Crystal record: NaMn3Co4O12 (Im-3)

The starting structure is that of NaV4Mn3O12 (R-3), with V replaced by Co.

Method
VASP relaxed the atoms and the lattice in PBE+U, with PBE PAW potentials (O, Na_pv, Mn_pv, Co), a 520 eV cutoff, Gaussian smearing of 0.05 eV, U = 3.9 eV on Mn d, U = 3.32 eV on Co d and 5×5×5 k-points along the computed cell's own vectors. r2SCAN was run once at that geometry, with no U, from the same starting spins. The spins are collinear and spin–orbit coupling is left out, so no moment has an orbital part. An atom's moment is the part within a sphere round it, so the atoms' moments needn't add up to the cell's. In a test, such moments on V to Ni lay typically 0.2 to 0.4 μB from measured ordered moments. In a test, a search of spin orders like the one below ended with antiparallel spins for three in four known antiferromagnets, and with parallel ones for seven in eight ferromagnets.

Computing times, on virtual CPUs of a shared Intel Xeon server
Method | k-points | Work | Runs | Total CPU time
PBE+U (VASP) | 5×5×5 | 1 cell of 20 atoms, relaxed | 13 | 11 h
r2SCAN (VASP) | 5×5×5 | 1 cell of 20 atoms, fixed geometry | 1 | 33 min
A total includes any relaxation, mostly from another method's geometry, and further runs for band edges, spin states, other properties or references, whose cells and meshes can differ.

In a metal, r2SCAN tends to overstate moments. The PBE+U formation energy is against the pure elements, each relaxed by the same method but with no U on Mn or Co. It includes the fitted corrections of Wang et al. (2021) that the Materials Project uses: −0.687 eV for each O, −1.668 eV for each Mn and −1.638 eV for each Co. In a test on known compounds, such values lay typically 0.05 eV per atom from measured enthalpies, and over 0.18 in one case of ten. It doesn't show whether the crystal is stable against other compounds.

Results
Net spin moment of the 20-atom cell: PBE+U gives 18.00 μB, r2SCAN gives 17.97 μB
Formation energy: PBE+U gives −1.523 eV/atom
Volume: PBE+U gives 9.70 Å³ per atom

In PBE+U the state given has parallel spins, and no gap or one of under 0.1 eV. Its spins started with sizes of 5 μB on Mn and 4 μB on Co. The crystal was first relaxed from a start with parallel spins, and two other patterns of signs were then tried at that geometry. The first state is the one given. The nearest other had antiparallel spins that don't cancel, with a net moment of 6.00 μB for this cell, and lay 37 meV per atom of Co or Mn above it. An order that wasn't tried may lie lower. The same was done from low starting moments on Co, which ended 19 meV per atom higher, with up to 0.2 μB on Co. The relaxation kept the symmetry of the atoms and their starting spins. Any distortions of under 0.02 Å were then averaged out. The crystal started in the space group R-3 and ended in Im-3.

Structure
The crystal is cubic, Im-3 (No. 204), with a = 7.292 Å. These and the sites are of the conventional cell, and the computed one has 20 atoms.

Element | Site | Position | Spin moment in PBE+U (μB) | Spin moment in r2SCAN (μB)
O | 24g | 0, 0.3107, 0.1866 | −0.09 | 0.01
Na | 2a | 0, 0, 0 | 0.00 | 0.00
Mn | 6b | 0, 0, 1/2 | 3.92 | 3.77
Co | 8c | 1/4, 1/4, 1/4 | 1.73 | 1.49